Relaxed structures: AuSi2

The crystal structure of AuSi2 was changed from Pbca to MoSi2 type or I4/mcm. The composition was held, and the atoms and the lattice relaxed within each structure's symmetry.

AuSi2 (I4/mmm), unstable to distortion according to a learned potential, relaxed in r2SCAN (VASP):
{"group": "I4/mmm", "cell": {"a": 3.703, "c": 7.513}, "sites": [["Au", "2a", 0, 0, 0], ["Si", "4e", 0, 0, 0.3355]]}

AuSi2 (I4/mmm), unstable to distortion according to a learned potential, relaxed in PBEsol (VASP):
{"group": "I4/mmm", "cell": {"a": 3.605, "c": 7.652}, "sites": [["Au", "2a", 0, 0, 0], ["Si", "4e", 0, 0, 0.3337]]}
